Computed properties of PbSnPCl (R3m)

The starting structure is that of PbSnS2 (R-3m), with S replaced by equal parts of P and Cl in one ordered arrangement.

Quantum ESPRESSO relaxed the cell in PBEsol, with GBRV 1.5 ultrasoft PBEsol pseudopotentials, cutoffs of 60 Ry for the orbitals and 480 Ry for the density, and Gaussian smearing of 0.1 eV. A copy was also relaxed with the machine-learned potential PET-OMat-S.

Computing times, on virtual CPUs of a shared server
Method | k-points | One run
PBEsol (Quantum ESPRESSO) | 10×10×10 | 92 s on 8 CPUs
revTPSS (VASP) | 10×10×10 | not given
PET-OMat-S | n/a | under 1 s on 1 CPU
One run is the wall time to compute the 4-atom cell from scratch, at fixed geometry with those k-points, plus any analysis of its bands, orbitals and charges, which differs between methods.

The density of states is a broadened average over interpolated bands, and can be 20% or more from the value at the Fermi level itself. The formation energy's elemental references include orthorhombic P.

The crystal is trigonal, R3m (No. 160, hexagonal axes), with a = 4.125 Å, c = 21.220 Å. Its sites are P 3a (0, 0, 0.7532); Cl 3a (0, 0, 0.2512); Sn 3a (0, 0, 0.4864); Pb 3a (0, 0, 0.0093).

Property | PBEsol | PET-OMat-S
Formation energy (eV/atom) | −0.406 | −0.473
Volume per atom (Å³) | 26.06 | 27.97
Bulk modulus (GPa) | n/a | 26
Density of states at E_F (states/eV per atom) | 0.07 | n/a
Shear modulus (GPa) | n/a | 14
Highest phonon at Γ (cm⁻¹) | n/a | 219

It has no band gap in PBEsol. Local-orbital RPBE in the program SIESTA has no result, as its relaxation didn't settle in 14 steps.

At 0 K, local-orbital PBEsol in the program CP2K finds no imaginary vibration at the zone centre.